Relaxed structures: Sr2Cu3Al6

Films of Sr2Cu3Al6 with (10-10) faces were cut to different thicknesses. Each has the bulk's composition, and bare surfaces. Indices refer to the conventional cell of the ordered crystal (P-62m). The in-plane lattice was held at the bulk's, and all atoms relaxed.

Sr2Cu3Al6 (P-62m), relaxed in PBEsol:
{"group": "P-62m", "cell": {"a": 7.718, "c": 4.155}, "sites": [["Al", "3f", 0, 0.2951, 0], ["Al", "3g", 0, 0.8018, 0.5], ["Cu", "3f", 0, 0.6369, 0], ["Sr", "2d", "1/3", "2/3", 0.5]]}

Sr2Cu3Al6 (P-62m), relaxed in r2SCAN+D3(BJ)-ATM:
{"group": "P-62m", "cell": {"a": 7.745, "c": 4.156}, "sites": [["Al", "3f", 0, 0.803, 0], ["Al", "3g", 0, 0.2931, 0.5], ["Cu", "3g", 0, 0.6384, 0.5], ["Sr", "2c", "1/3", "2/3", 0]]}

The (10-10) surface of Sr2Cu3Al6 (P-62m), 6.7 Å film, relaxed in r2SCAN:
11
Lattice="4.1773 0 0 0 7.7827 0 0 0 17.8616" pbc="T T F"
Sr 0 0.039 6.584
Cu 2.089 5.253 6.701
Al 2.089 2.792 7.152
Al 0 4.617 7.532
Cu 2.089 1.02 8.931
Al 0 2.323 8.931
Al 2.089 6.276 8.931
Al 0 4.617 10.33
Al 2.089 2.792 10.71
Cu 2.089 5.253 11.161
Sr 0 0.039 11.278

The (10-10) surface of Sr2Cu3Al6 (P-62m), 6.7 Å film, relaxed in PBEsol:
11
Lattice="4.1554 0 0 0 7.7185 0 0 0 17.8616" pbc="T T F"
Sr 0 0.033 6.609
Cu 2.078 5.232 6.68
Al 2.078 2.772 7.148
Al 0 4.582 7.532
Cu 2.078 0.994 8.931
Al 0 2.291 8.931
Al 2.078 6.212 8.931
Al 0 4.582 10.33
Al 2.078 2.772 10.713
Cu 2.078 5.232 11.181
Sr 0 0.033 11.253

The (10-10) surface of Sr2Cu3Al6 (P-62m), 6.7 Å film, relaxed in r2SCAN+D3(BJ)-ATM:
11
Lattice="4.1567 0 0 0 7.7451 0 0 0 17.8616" pbc="T T F"
Sr 0 0.043 6.578
Cu 2.078 5.232 6.694
Al 2.078 2.778 7.154
Al 0 4.596 7.537
Cu 2.078 1.006 8.931
Al 0 2.307 8.931
Al 2.078 6.24 8.931
Al 0 4.596 10.324
Al 2.078 2.778 10.707
Cu 2.078 5.232 11.167
Sr 0 0.043 11.284

The (10-10) surface of Sr2Cu3Al6 (P-62m), 13.4 Å film, relaxed in r2SCAN:
22
Lattice="4.1773 0 0 0 7.7827 0 0 0 24.5457" pbc="T T F"
Sr 0 0.045 6.626
Cu 2.089 5.266 6.697
Al 2.089 2.822 7.232
Al 0 4.579 7.48
Cu 2.089 1.033 8.914
Al 2.089 6.253 8.923
Al 0 2.327 9.014
Al 0 4.7 10.182
Al 2.089 2.729 10.875
Sr 0 7.757 11.236
Cu 2.089 5.294 11.321
Cu 2.089 1.403 13.224
Sr 0 3.865 13.31
Al 2.089 6.621 13.671
Al 0 0.808 14.364
Al 0 6.218 15.531
Al 2.089 2.362 15.623
Cu 2.089 4.925 15.631
Al 0 0.688 17.066
Al 2.089 6.713 17.314
Cu 2.089 1.374 17.849
Sr 0 3.936 17.92

The (10-10) surface of Sr2Cu3Al6 (P-62m), 13.4 Å film, relaxed in PBEsol:
22
Lattice="4.1554 0 0 0 7.7185 0 0 0 24.5457" pbc="T T F"
Sr 0 0.046 6.672
Cu 2.078 5.256 6.708
Al 2.078 2.809 7.267
Al 0 4.556 7.511
Cu 2.078 1.009 8.942
Al 0 2.292 9.045
Al 2.078 6.199 8.956
Al 0 4.656 10.213
Al 2.078 2.693 10.91
Sr 0 7.685 11.242
Cu 2.078 5.249 11.351
Cu 2.078 1.39 13.194
Sr 0 3.826 13.304
Al 2.078 6.553 13.636
Al 0 0.797 14.333
Al 0 6.151 15.501
Al 2.078 2.34 15.59
Cu 2.078 4.869 15.604
Al 0 0.697 17.035
Al 2.078 6.668 17.279
Cu 2.078 1.396 17.838
Sr 0 3.905 17.874

The (10-10) surface of Sr2Cu3Al6 (P-62m), 13.4 Å film, relaxed in r2SCAN+D3(BJ)-ATM:
22
Lattice="4.1567 0 0 0 7.7451 0 0 0 24.5457" pbc="T T F"
Sr 0 0.052 6.632
Cu 2.078 5.247 6.703
Al 2.078 2.808 7.25
Al 0 4.563 7.503
Cu 2.078 1.02 8.93
Al 2.078 6.219 8.934
Al 0 2.311 9.029
Al 0 4.674 10.196
Al 2.078 2.715 10.884
Sr 0 7.718 11.239
Cu 2.078 5.272 11.334
Cu 2.078 1.399 13.212
Sr 0 3.845 13.307
Al 2.078 6.587 13.662
Al 0 0.802 14.35
Al 0 6.183 15.517
Al 2.078 2.346 15.612
Cu 2.078 4.893 15.616
Al 0 0.691 17.042
Al 2.078 6.681 17.295
Cu 2.078 1.374 17.843
Sr 0 3.925 17.914

The (10-10) surface of Sr2Cu3Al6 (P-62m), 20.1 Å film, relaxed in r2SCAN:
33
Lattice="4.1773 0 0 0 7.7827 0 0 0 31.2299" pbc="T T F"
Sr 0 0.055 6.6
Cu 2.089 5.278 6.665
Al 2.089 2.845 7.207
Al 0 4.602 7.458
Cu 2.089 1.044 8.878
Al 2.089 6.249 8.897
Al 0 2.341 8.974
Al 0 4.697 10.178
Al 2.089 2.736 10.852
Sr 0 7.766 11.161
Cu 2.089 5.295 11.304
Cu 2.089 1.392 13.195
Sr 0 3.869 13.329
Al 2.089 6.619 13.641
Al 0 0.746 14.301
Al 2.089 2.281 15.615
Cu 2.089 4.952 15.615
Al 0 6.223 15.615
Al 0 0.746 16.929
Al 2.089 6.619 17.589
Sr 0 3.869 17.901
Cu 2.089 1.392 18.035
Cu 2.089 5.295 19.926
Sr 0 7.766 20.068
Al 2.089 2.736 20.378
Al 0 4.697 21.052
Al 0 2.341 22.256
Al 2.089 6.249 22.333
Cu 2.089 1.044 22.352
Al 0 4.602 23.772
Al 2.089 2.845 24.023
Sr 0 0.055 24.63
Cu 2.089 5.278 24.565

The (10-10) surface of Sr2Cu3Al6 (P-62m), 20.1 Å film, relaxed in PBEsol:
33
Lattice="4.1554 0 0 0 7.7185 0 0 0 31.2299" pbc="T T F"
Sr 0 0.06 6.668
Cu 2.078 5.27 6.707
Al 2.078 2.832 7.266
Al 0 4.581 7.521
Cu 2.078 1.023 8.932
Al 0 2.308 9.03
Al 2.078 6.2 8.959
Al 0 4.654 10.236
Al 2.078 2.701 10.914
Sr 0 7.696 11.193
Cu 2.078 5.254 11.362
Cu 2.078 1.386 13.196
Sr 0 3.833 13.348
Al 2.078 6.553 13.643
Al 0 0.741 14.301
Al 2.078 2.272 15.615
Cu 2.078 4.887 15.615
Al 0 6.156 15.615
Al 0 0.741 16.929
Al 2.078 6.553 17.587
Sr 0 3.833 17.882
Cu 2.078 1.386 18.034
Cu 2.078 5.254 19.868
Sr 0 7.696 20.037
Al 2.078 2.701 20.315
Al 0 4.654 20.994
Al 0 2.308 22.2
Cu 2.078 1.023 22.298
Al 2.078 6.2 22.271
Al 0 4.581 23.709
Al 2.078 2.832 23.964
Cu 2.078 5.27 24.523
Sr 0 0.06 24.562

The (10-10) surface of Sr2Cu3Al6 (P-62m), 20.1 Å film, relaxed in r2SCAN+D3(BJ)-ATM:
33
Lattice="4.1567 0 0 0 7.7451 0 0 0 31.2299" pbc="T T F"
Sr 0 0.064 6.62
Cu 2.078 5.26 6.688
Al 2.078 2.833 7.242
Al 0 4.586 7.498
Cu 2.078 1.031 8.908
Al 2.078 6.216 8.925
Al 0 2.325 9.004
Al 0 4.671 10.208
Al 2.078 2.722 10.876
Sr 0 7.727 11.181
Cu 2.078 5.272 11.332
Cu 2.078 1.389 13.197
Sr 0 3.849 13.341
Al 2.078 6.586 13.65
Al 0 0.742 14.305
Al 2.078 2.269 15.615
Cu 2.078 4.917 15.615
Al 0 6.19 15.615
Al 0 0.742 16.925
Al 2.078 6.586 17.58
Sr 0 3.849 17.889
Cu 2.078 1.389 18.033
Cu 2.078 5.272 19.898
Sr 0 7.727 20.049
Al 2.078 2.722 20.354
Al 0 4.671 21.022
Al 0 2.325 22.226
Cu 2.078 1.031 22.322
Al 2.078 6.216 22.305
Al 0 4.586 23.731
Al 2.078 2.833 23.988
Cu 2.078 5.26 24.542
Sr 0 0.064 24.61
